Relaxed structures: Hf3ZrC4

One point defect at a time was put into Hf3ZrC4: C vacancy (next to 5 Hf and 1 Zr); Zr vacancy; H interstitial. The perfect cell has 32 atoms. Its lattice was held, and the atoms relaxed.

A neutral C vacancy (next to 5 Hf and 1 Zr) in Hf3ZrC4 (P4/mmm), 32-atom cell, relaxed in r2SCAN:
{"group": "I4mm", "cell": {"a": 6.588, "c": 18.636}, "sites": [["C", "2a", 0, 0, 0.375], ["C", "2a", 0, 0, 0.624], ["C", "2a", 0, 0, 0.8772], ["C", "4b", 0, 0.5, 0.1241], ["C", "4b", 0, 0.5, 0.376], ["C", "8c", 0.2491, 0.2491, 0.0007], ["C", "8c", 0.2491, 0.2491, 0.2493], ["Hf", "2a", 0, 0, 0.498], ["Hf", "2a", 0, 0, 0.9959], ["Hf", "4b", 0, 0.5, 0.0003], ["Hf", "8c", 0.2421, 0.2421, 0.6244], ["Hf", "8c", 0.25, 0.25, 0.8756], ["Zr", "2a", 0, 0, 0.254], ["Zr", "2a", 0, 0, 0.752], ["Zr", "4b", 0, 0.5, 0.2496]]}

A neutral C vacancy (next to 5 Hf and 1 Zr) in Hf3ZrC4 (P4/mmm), 32-atom cell, relaxed in PBEsol:
{"group": "I4mm", "cell": {"a": 6.537, "c": 18.493}, "sites": [["C", "2a", 0, 0, 0.3748], ["C", "2a", 0, 0, 0.6241], ["C", "2a", 0, 0, 0.8771], ["C", "4b", 0, 0.5, 0.1242], ["C", "4b", 0, 0.5, 0.3758], ["C", "8c", 0.2491, 0.2491, 0.0006], ["C", "8c", 0.2492, 0.2492, 0.2494], ["Hf", "2a", 0, 0, 0.4982], ["Hf", "2a", 0, 0, 0.9962], ["Hf", "4b", 0, 0.5, 0.0003], ["Hf", "8c", 0.2426, 0.2426, 0.6245], ["Hf", "8c", 0.25, 0.25, 0.8754], ["Zr", "2a", 0, 0, 0.2538], ["Zr", "2a", 0, 0, 0.7518], ["Zr", "4b", 0, 0.5, 0.2497]]}

A neutral Zr vacancy in Hf3ZrC4 (P4/mmm), 32-atom cell, relaxed in r2SCAN:
{"group": "I4/mmm", "cell": {"a": 6.588, "c": 18.636}, "sites": [["C", "4e", 0, 0, 0.1304], ["C", "4e", 0, 0, 0.3734], ["C", "8f", 0.25, 0.25, 0.25], ["C", "8g", 0, 0.5, 0.1252], ["C", "8h", 0.2399, 0.2399, 0.5], ["Hf", "4d", 0, 0.5, 0.25], ["Hf", "4e", 0, 0, 0.2521], ["Hf", "16m", 0.2463, 0.2463, 0.1242], ["Zr", "2b", 0, 0, 0.5], ["Zr", "4c", 0, 0.5, 0]]}

A neutral Zr vacancy in Hf3ZrC4 (P4/mmm), 32-atom cell, relaxed in PBEsol:
{"group": "I4/mmm", "cell": {"a": 6.537, "c": 18.493}, "sites": [["C", "4e", 0, 0, 0.1298], ["C", "4e", 0, 0, 0.3736], ["C", "8f", 0.25, 0.25, 0.25], ["C", "8g", 0, 0.5, 0.1251], ["C", "8h", 0.241, 0.241, 0.5], ["Hf", "4d", 0, 0.5, 0.25], ["Hf", "4e", 0, 0, 0.2519], ["Hf", "16m", 0.2467, 0.2467, 0.1243], ["Zr", "2b", 0, 0, 0.5], ["Zr", "4c", 0, 0.5, 0]]}

A neutral H interstitial in Hf3ZrC4 (P4/mmm), 32-atom cell, relaxed in r2SCAN:
33
Lattice="0 6.5875 0 -6.5875 0 0 3.2938 3.2938 9.3179" pbc="T T T"
C -4.95 4.966 0.002
C -1.659 4.966 0.002
Hf -5.01 1.701 2.291
Hf -1.599 1.701 2.291
C -3.304 3.314 2.308
C -0.011 3.313 2.305
Hf -4.965 4.953 2.322
Hf -1.644 4.953 2.322
C -3.304 6.562 2.279
C -0.011 6.611 2.309
H -3.304 7.477 2.949
C -1.658 1.656 4.658
C 1.636 1.656 4.658
Zr -3.304 3.293 4.659
Zr -0.011 3.309 4.669
C -1.657 4.951 4.664
C 1.635 4.951 4.664
Zr -3.304 6.566 4.738
Zr -0.011 6.603 4.665
C -3.304 3.306 7.008
C -0.011 3.309 7.003
Hf -1.653 4.95 7.006
Hf 1.632 4.95 7.006
C -3.304 6.597 7.012
C -0.011 6.605 7.009
Hf -1.654 8.252 7.001
Hf 1.632 8.252 7.001
Hf -0.011 3.32 9.299
Hf 3.283 3.31 9.306
C -1.66 4.964 9.314
C 1.638 4.964 9.314
Hf -0.011 6.613 9.316
Hf 3.283 6.615 9.3

A neutral H interstitial in Hf3ZrC4 (P4/mmm), 32-atom cell, relaxed in PBEsol:
33
Lattice="0 6.537 0 -6.537 0 0 3.2685 3.2685 9.2466" pbc="T T T"
C -4.912 4.927 0.002
C -1.646 4.927 0.002
Hf -4.97 1.685 2.274
Hf -1.588 1.685 2.274
C -3.279 3.288 2.292
C -0.011 3.291 2.289
Hf -4.925 4.916 2.305
Hf -1.633 4.916 2.305
C -3.279 6.52 2.269
C -0.011 6.557 2.292
H -3.279 7.457 2.953
C -1.645 1.641 4.62
C 1.624 1.641 4.62
Zr -3.279 3.267 4.622
Zr -0.011 3.281 4.629
C -1.644 4.91 4.627
C 1.622 4.91 4.627
Zr -0.011 6.55 4.627
Zr -3.279 6.514 4.695
C -3.279 3.279 6.95
C -0.011 3.282 6.946
Hf -1.641 4.911 6.949
Hf 1.62 4.911 6.949
Hf -1.642 8.186 6.944
Hf 1.62 8.186 6.944
C -3.279 6.545 6.957
C -0.011 6.552 6.951
Hf -0.011 3.294 9.231
Hf 3.258 3.284 9.235
C -1.647 4.925 9.241
C 1.626 4.925 9.241
Hf -0.011 6.561 9.244
Hf 3.258 6.563 9.232
